Relaxed structures: Sc3Se

The outermost plane of Sc on both faces of a (001) film of Sc3Se was replaced by Al, In or Er. The film has 8 atoms in its cell. They relaxed, at the in-plane lattice that an earlier step gave it.

A (001) film of Sc3Se, about 8 Å thick, relaxed in PBEsol (our DFT code):
8
Lattice="5.7253 0 0 -1.1107 3.3888 0 0 0 20.7026" pbc="T T F"
Sc 3.804 1.247 6.633
Sc 0.636 0.208 8.25
Se 2.132 2.575 8.283
Sc 3.767 1.234 9.989
Sc 0.848 2.154 10.713
Se 2.483 0.814 12.419
Sc 3.979 3.181 12.452
Sc 0.811 2.142 14.07

A (001) film of Sc3Se, about 8 Å thick, relaxed in r2SCAN (our DFT code):
8
Lattice="5.7253 0 0 -1.1107 3.3888 0 0 0 20.7026" pbc="T T F"
Sc 3.851 1.262 6.537
Sc 0.636 0.208 8.226
Se 2.166 2.586 8.202
Sc 3.757 1.231 9.986
Sc 0.858 2.158 10.717
Se 2.449 0.803 12.501
Sc 3.979 3.18 12.476
Sc 0.764 2.127 14.165

A (001) film of Sc3Se, about 8 Å thick, relaxed in AM05 (SIESTA):
8
Lattice="5.7253 0 0 -1.1107 3.3888 0 0 0 20.7026" pbc="T T F"
Sc 3.902 1.279 6.581
Se 2.14 2.578 8.217
Sc 0.621 0.203 8.271
Sc 3.76 1.232 9.983
Sc 0.855 2.156 10.719
Sc 3.994 3.185 12.431
Se 2.474 0.811 12.486
Sc 0.712 2.11 14.121

A (001) film of Sc3Se, about 8 Å thick, with Al for the outermost Sc, relaxed in PBEsol (our DFT code):
8
Lattice="5.7253 0 0 -1.1107 3.3888 0 0 0 20.4399" pbc="T T F"
Al 4.145 1.359 6.655
Sc 0.674 0.221 8.134
Se 2.111 2.568 8.14
Sc 3.769 1.235 9.843
Sc 0.846 2.154 10.597
Se 2.504 0.821 12.3
Sc 3.94 3.168 12.306
Al 0.469 2.03 13.785

A (001) film of Sc3Se, about 8 Å thick, with Al for the outermost Sc, relaxed in r2SCAN (our DFT code):
8
Lattice="5.7253 0 0 -1.1107 3.3888 0 0 0 20.4399" pbc="T T F"
Al 4.145 1.358 6.59
Sc 0.674 0.221 8.091
Se 2.131 2.575 8.092
Sc 3.766 1.234 9.842
Sc 0.848 2.154 10.598
Se 2.484 0.814 12.348
Sc 3.941 3.168 12.349
Al 0.47 2.03 13.85

A (001) film of Sc3Se, about 8 Å thick, with In for the outermost Sc, relaxed in PBEsol (our DFT code):
8
Lattice="5.7253 0 0 -1.1107 3.3888 0 0 0 20.4399" pbc="T T F"
In 4.265 1.398 6.261
Sc 0.713 0.234 8.169
Se 2.071 2.555 8.196
Sc 3.773 1.237 9.785
Sc 0.841 2.152 10.655
Se 2.544 0.834 12.244
Sc 3.902 3.155 12.271
In 0.349 1.991 14.179

A (001) film of Sc3Se, about 8 Å thick, with In for the outermost Sc, relaxed in r2SCAN (our DFT code):
8
Lattice="5.7253 0 0 -1.1107 3.3888 0 0 0 20.4399" pbc="T T F"
In 4.312 1.413 6.125
Sc 0.723 0.237 8.122
Se 2.093 2.562 8.16
Sc 3.773 1.236 9.781
Sc 0.842 2.152 10.659
Se 2.522 0.827 12.28
Sc 3.892 3.152 12.317
In 0.302 1.975 14.315

A (001) film of Sc3Se, about 8 Å thick, with In for the outermost Sc, relaxed in AM05 (SIESTA):
8
Lattice="5.7253 0 0 -1.1107 3.3888 0 0 0 20.4399" pbc="T T F"
In 4.371 1.432 6.167
Se 2.082 2.559 8.135
Sc 0.691 0.227 8.205
Sc 3.763 1.233 9.78
Sc 0.851 2.155 10.66
Sc 3.923 3.162 12.235
Se 2.532 0.83 12.305
In 0.244 1.956 14.273

A (001) film of Sc3Se, about 8 Å thick, with Er for the outermost Sc, spin-polarized, relaxed in PBEsol (our DFT code):
8
Lattice="5.7253 0 0 -1.1107 3.3888 0 0 0 20.4399" pbc="T T F"
Er 3.81 1.249 6.178
Sc 0.664 0.218 8.174
Se 2.101 2.565 8.164
Sc 3.767 1.235 9.83
Sc 0.847 2.154 10.61
Se 2.514 0.824 12.276
Sc 3.95 3.171 12.266
Er 0.804 2.14 14.262
